Tetragonal In3GaN2As2 from first principles

In3GaN2As2 was built from In3GaP2As2 (P-4m2; itself made from In2PAs by substitution) by replacing P by N.

Structure relaxed by PBEsol in a DFT program. Relaxed separately: the machine-learned potential PET-OMAD-S.

Computing times, on virtual CPUs of a shared Intel Xeon (Granite Rapids) server
Method | k-points | One run
PBEsol | 9×9×2 | 4.2 min on 2 CPUs
PET-OMAD-S | n/a | under 1 s on 1 CPU
One run is the wall time to compute the 16-atom cell from scratch, at fixed geometry with those k-points, plus any analysis of its bands, orbitals and charges, which differs between methods.

The density of states is a broadened average over interpolated bands, and can be 20% or more from the value at the Fermi level itself. The hardness isn't simulated, but is estimated as 0.151 times the shear modulus, by Teter's empirical rule. In tests on known covalent crystals, that was typically within 20% of the measured hardness, and at times 50% off. It leaves out the hardening of real samples by alloying, dopants and other defects.

Property | PBEsol | PET-OMAD-S
Formation energy (eV/atom) | 0.064 | 0.036
Volume per atom (Å³) | 19.88 | 19.96
Bulk modulus (GPa) | 87 | 85
Vickers hardness estimate (GPa) | 3.7 | 4.5
Density of states within 0.4 eV of E_F (states/eV per atom) | 0.18 | n/a
Shear modulus (GPa) | 25 | 30
Debye temperature from elasticity (K) | 248 | 271
Highest phonon at Γ (cm⁻¹) | 450 | 455

It has no band gap in PBEsol.

At 0 K, PBEsol finds no imaginary vibration at the zone centre. In PBEsol it is unstable against its elements.

data_In3GaN2As2
_symmetry_space_group_name_H-M 'P-4m2'
_symmetry_Int_Tables_number 115
_cell_length_a 3.805
_cell_length_b 3.805
_cell_length_c 21.968
_cell_angle_alpha 90
_cell_angle_beta 90
_cell_angle_gamma 90
loop_
_atom_site_label
_atom_site_fract_x
_atom_site_fract_y
_atom_site_fract_z
N1 0 0 0.1082
N2 0 0 0.3696
Ga1 0 0.5 0.0664
As1 0.5 0.5 0.2389
As2 0.5 0.5 0
As3 0.5 0.5 0.5
In1 0.5 0 0.1601
In2 0.5 0 0.4217
In3 0 0.5 0.3172